Relaxed structures: HfSiC2

In HfSiC2, one C atom in 16 was replaced by B or N. All runs used one cell of 32 atoms, in which the atoms and the lattice relaxed.

B substituting for C in HfSiC2 (P-4m2), 1 in 16, spin-polarized, relaxed in r2SCAN:
{"group": "Fmm2", "cell": {"a": 13.157, "b": 13.306, "c": 9.639}, "sites": [["B", "4a", 0, 0, 0.469], ["C", "4a", 0, 0, 0.9867], ["C", "8b", 0.25, 0.25, 0.4837], ["C", "8c", 0, 0.2455, 0.9812], ["C", "8d", 0.2473, 0, 0.485], ["C", "16e", 0.1254, 0.124, 0.7701], ["C", "16e", 0.1276, 0.1283, 0.2631], ["Hf", "8d", 0.1233, 0, 0.6321], ["Hf", "8d", 0.1266, 0, 0.1268], ["Hf", "16e", 0.1248, 0.2472, 0.6243], ["Si", "8c", 0, 0.1223, 0.8778], ["Si", "8c", 0, 0.1355, 0.3679], ["Si", "16e", 0.2496, 0.1251, 0.3763]]}

B substituting for C in HfSiC2 (P-4m2), 1 in 16, spin-polarized, relaxed in PBEsol:
{"group": "Fmm2", "cell": {"a": 13.096, "b": 13.248, "c": 9.616}, "sites": [["B", "4a", 0, 0, 0.4668], ["C", "4a", 0, 0, 0.9876], ["C", "8b", 0.25, 0.25, 0.4837], ["C", "8c", 0, 0.2451, 0.981], ["C", "8d", 0.2472, 0, 0.4851], ["C", "16e", 0.1254, 0.1237, 0.7704], ["C", "16e", 0.1277, 0.1286, 0.263], ["Hf", "8d", 0.1227, 0, 0.6315], ["Hf", "8d", 0.1269, 0, 0.1273], ["Hf", "16e", 0.1247, 0.2468, 0.6244], ["Si", "8c", 0, 0.1217, 0.878], ["Si", "8c", 0, 0.1363, 0.3673], ["Si", "16e", 0.2494, 0.1249, 0.3766]]}

B substituting for C in HfSiC2 (P-4m2), 1 in 16, spin-polarized, relaxed in r2SCAN+rVV10:
{"group": "Fmm2", "cell": {"a": 13.13, "b": 13.28, "c": 9.625}, "sites": [["B", "4a", 0, 0, 0.4687], ["C", "4a", 0, 0, 0.9868], ["C", "8b", 0.25, 0.25, 0.4837], ["C", "8c", 0, 0.2454, 0.9811], ["C", "8d", 0.2473, 0, 0.485], ["C", "16e", 0.1254, 0.124, 0.7702], ["C", "16e", 0.1276, 0.1283, 0.2631], ["Hf", "8d", 0.1232, 0, 0.632], ["Hf", "8d", 0.1266, 0, 0.1269], ["Hf", "16e", 0.1248, 0.2471, 0.6243], ["Si", "8c", 0, 0.1222, 0.8779], ["Si", "8c", 0, 0.1356, 0.3678], ["Si", "16e", 0.2496, 0.1251, 0.3763]]}

B substituting for C in HfSiC2 (P-4m2), 1 in 16, spin-polarized, relaxed in HSE06:
{"group": "Fmm2", "cell": {"a": 13.169, "b": 13.324, "c": 9.629}, "sites": [["B", "4a", 0, 0, 0.4691], ["C", "4a", 0, 0, 0.9866], ["C", "8b", 0.25, 0.25, 0.4834], ["C", "8c", 0, 0.2454, 0.9811], ["C", "8d", 0.2472, 0, 0.4847], ["C", "16e", 0.1253, 0.1242, 0.7702], ["C", "16e", 0.1277, 0.1283, 0.2632], ["Hf", "8d", 0.1236, 0, 0.6327], ["Hf", "8d", 0.1266, 0, 0.1268], ["Hf", "16e", 0.1249, 0.2473, 0.6242], ["Si", "8c", 0, 0.1223, 0.8778], ["Si", "8c", 0, 0.1358, 0.3679], ["Si", "16e", 0.2496, 0.1252, 0.3762]]}
